Relaxed structures: Au4Si

In Au4Si, every Au atom was replaced by Cu, Zn or Ag. Each began in the structure of Au4Si, and the atoms and the lattice relaxed within its symmetry.

Au4Si (I-42m), relaxed in LDA (GPAW):
{"group": "I-42m", "cell": {"a": 5.595, "c": 5.539}, "sites": [["Au", "8i", 0.2028, 0.2028, 0.6596], ["Si", "2a", 0, 0, 0]]}

Au4Si (I-42m), relaxed in r2SCAN+D3(BJ) (our DFT code):
{"group": "I-42m", "cell": {"a": 5.642, "c": 5.547}, "sites": [["Au", "8i", 0.2041, 0.2041, 0.6614], ["Si", "2a", 0, 0, 0]]}

Au4Si (I-42m), relaxed in HSE06 (our DFT code):
{"group": "I-42m", "cell": {"a": 5.706, "c": 5.538}, "sites": [["Au", "8i", 0.2048, 0.2048, 0.6615], ["Si", "2a", 0, 0, 0]]}

Cu4Si (I-42m), unstable to distortion according to a learned potential, relaxed in PBEsol (our DFT code):
{"group": "I-42m", "cell": {"a": 4.928, "c": 5.319}, "sites": [["Cu", "8i", 0.1931, 0.1931, 0.655], ["Si", "2a", 0, 0, 0]]}

Cu4Si (I-42m), unstable to distortion according to a learned potential, relaxed in LDA (GPAW):
{"group": "I-42m", "cell": {"a": 4.882, "c": 5.278}, "sites": [["Cu", "8i", 0.1925, 0.1925, 0.6543], ["Si", "2a", 0, 0, 0]]}

Cu4Si (I-42m), unstable to distortion according to a learned potential, relaxed in r2SCAN+D3(BJ) (our DFT code):
{"group": "I-42m", "cell": {"a": 4.926, "c": 5.281}, "sites": [["Cu", "8i", 0.1935, 0.1935, 0.6546], ["Si", "2a", 0, 0, 0]]}

Cu4Si (I-42m), unstable to distortion according to a learned potential, relaxed in HSE06 (our DFT code):
{"group": "I-42m", "cell": {"a": 5.058, "c": 5.309}, "sites": [["Cu", "8i", 0.196, 0.196, 0.6548], ["Si", "2a", 0, 0, 0]]}

Zn4Si (I-42m), unstable to distortion according to a learned potential, relaxed in PBEsol (our DFT code):
{"group": "I-42m", "cell": {"a": 5.748, "c": 5.034}, "sites": [["Si", "2a", 0, 0, 0], ["Zn", "8i", 0.2048, 0.2048, 0.6368]]}

Zn4Si (I-42m), unstable to distortion according to a learned potential, relaxed in LDA (GPAW):
{"group": "I-42m", "cell": {"a": 5.72, "c": 4.882}, "sites": [["Si", "2a", 0, 0, 0], ["Zn", "8i", 0.2047, 0.2047, 0.6316]]}

Zn4Si (I-42m), unstable to distortion according to a learned potential, relaxed in r2SCAN+D3(BJ) (our DFT code):
{"group": "I-42m", "cell": {"a": 5.735, "c": 5.002}, "sites": [["Si", "2a", 0, 0, 0], ["Zn", "8i", 0.2057, 0.2057, 0.6395]]}

Zn4Si (I-42m), unstable to distortion according to a learned potential, relaxed in HSE06 (our DFT code):
{"group": "I-42m", "cell": {"a": 5.885, "c": 5.1}, "sites": [["Si", "2a", 0, 0, 0], ["Zn", "8i", 0.2072, 0.2072, 0.6449]]}

Ag4Si (I-42m), relaxed in PBEsol (our DFT code):
{"group": "I-42m", "cell": {"a": 5.527, "c": 5.703}, "sites": [["Ag", "8i", 0.2011, 0.2011, 0.6599], ["Si", "2a", 0, 0, 0]]}

Ag4Si (I-42m), relaxed in LDA (GPAW):
{"group": "I-42m", "cell": {"a": 5.463, "c": 5.639}, "sites": [["Ag", "8i", 0.2005, 0.2005, 0.6592], ["Si", "2a", 0, 0, 0]]}

Ag4Si (I-42m), relaxed in r2SCAN+D3(BJ) (our DFT code):
{"group": "I-42m", "cell": {"a": 5.548, "c": 5.728}, "sites": [["Ag", "8i", 0.2016, 0.2016, 0.6606], ["Si", "2a", 0, 0, 0]]}

Ag4Si (I-42m), relaxed in HSE06 (our DFT code):
{"group": "I-42m", "cell": {"a": 5.652, "c": 5.756}, "sites": [["Ag", "8i", 0.2034, 0.2034, 0.6618], ["Si", "2a", 0, 0, 0]]}

Zn4Si (I-42m), held on the lattice of Au4Si, relaxed in r2SCAN (our DFT code):
{"group": "I-42m", "cell": {"a": 5.706, "c": 5.537}, "sites": [["Si", "2a", 0, 0, 0], ["Zn", "8i", 0.2018, 0.2018, 0.6492]]}

Zn4Si (I-42m), held on the lattice of Au4Si, relaxed in PBEsol (our DFT code):
{"group": "I-42m", "cell": {"a": 5.621, "c": 5.545}, "sites": [["Si", "2a", 0, 0, 0], ["Zn", "8i", 0.2004, 0.2004, 0.6479]]}

Zn4Si (I-42m), held on the lattice of Au4Si, relaxed in LDA (GPAW):
{"group": "I-42m", "cell": {"a": 5.594, "c": 5.54}, "sites": [["Si", "2a", 0, 0, 0], ["Zn", "8i", 0.1987, 0.1987, 0.6457]]}

Zn4Si (I-42m), held on the lattice of Au4Si, relaxed in r2SCAN+D3(BJ) (our DFT code):
{"group": "I-42m", "cell": {"a": 5.642, "c": 5.547}, "sites": [["Si", "2a", 0, 0, 0], ["Zn", "8i", 0.201, 0.201, 0.6497]]}

Zn4Si (I-42m), held on the lattice of Au4Si, relaxed in HSE06 (our DFT code):
{"group": "I-42m", "cell": {"a": 5.706, "c": 5.538}, "sites": [["Si", "2a", 0, 0, 0], ["Zn", "8i", 0.2044, 0.2044, 0.6545]]}
